Computed properties of BaSr2ZrAl2O9 (P-3m1)

BaSr2ZrAl2O9 was built from Sr3ZrAl2O9 (P-3m1) by replacing 33.3% of the Sr by Ba in an ordered pattern.

Method
Structure relaxed by r2SCAN in our DFT code. Relaxed separately: the hybrid HSE06 (our DFT code), PBEsol (our DFT code) and the machine-learned potential MACE-MPA-0.

Computing times, on virtual CPUs of a shared AMD EPYC server
Method | k-points | One run
r2SCAN (our DFT code) | 7×7×5 | 59 s on 1 CPU
PBEsol (our DFT code) | 7×7×5 | 30 s on 1 CPU
MS-B86bl (VASP) | 7×7×5 | not given
r2SCAN (our DFT code, second run) | 7×7×5 | 34 s on 1 CPU
HSE06 (our DFT code) | 7×7×5 | 55 s on 6 CPUs
HSEsol (our DFT code) | 7×7×5 | 49 s on 6 CPUs
MACE-MPA-0 | n/a | 1 s on 1 CPU
One run is the wall time to compute the 15-atom cell from scratch, at fixed geometry with those k-points, plus any analysis of its bands, orbitals and charges, which differs between methods.

HSE06 tends to make a metal's bands too wide and its moments too large, so a GGA is often nearer to measurement. The density of states is a broadened average over interpolated bands, and can be 20% or more from the value at the Fermi level itself.

Properties
Property | r2SCAN | HSE06 | PBEsol | MACE-MPA-0
Formation energy (eV/atom) | −3.048 | −2.767 | −2.887 | −2.932
Volume per atom (Å³) | 12.30 | 12.23 | 12.16 | 12.68
Bulk modulus (GPa) | n/a | n/a | 156 | 145
Density of states within 0.4 eV of E_F (states/eV per atom) | 0.62 | 0.45 | 0.63 | n/a
Shear modulus (GPa) | n/a | n/a | 81 | 67
Debye temperature from elasticity (K) | n/a | n/a | 554 | 510

It has no band gap in r2SCAN, and the states at the Fermi level are mainly O p. It has none in HSE06 or HSEsol either.

Stability
At 0 K, r2SCAN finds no imaginary vibration at the zone centre. Its r2SCAN energy of mixing from Sr3ZrAl2O9 and Ba3ZrAl2O9 in the P-3m1 structure is +9 meV/atom.

Structure
The crystal is trigonal (P-3m1). Its primitive cell in POSCAR format:
BaSr2ZrAl2O9
1.0
5.575 0 0
-2.7875 4.8281 0
0 0 6.8539
O Al Ba Sr Zr
9 2 1 2 1
Direct
0.5 0 0
0 0.5 0
0.5 0.5 0
0.1757 0.8243 0.6741
0.8243 0.1757 0.3259
0.1757 0.3514 0.6741
0.8243 0.6486 0.3259
0.6486 0.8243 0.6741
0.3514 0.1757 0.3259
0.3333 0.6667 0.8381
0.6667 0.3333 0.1619
0 0 0
0.3333 0.6667 0.3257
0.6667 0.3333 0.6743
0 0 0.5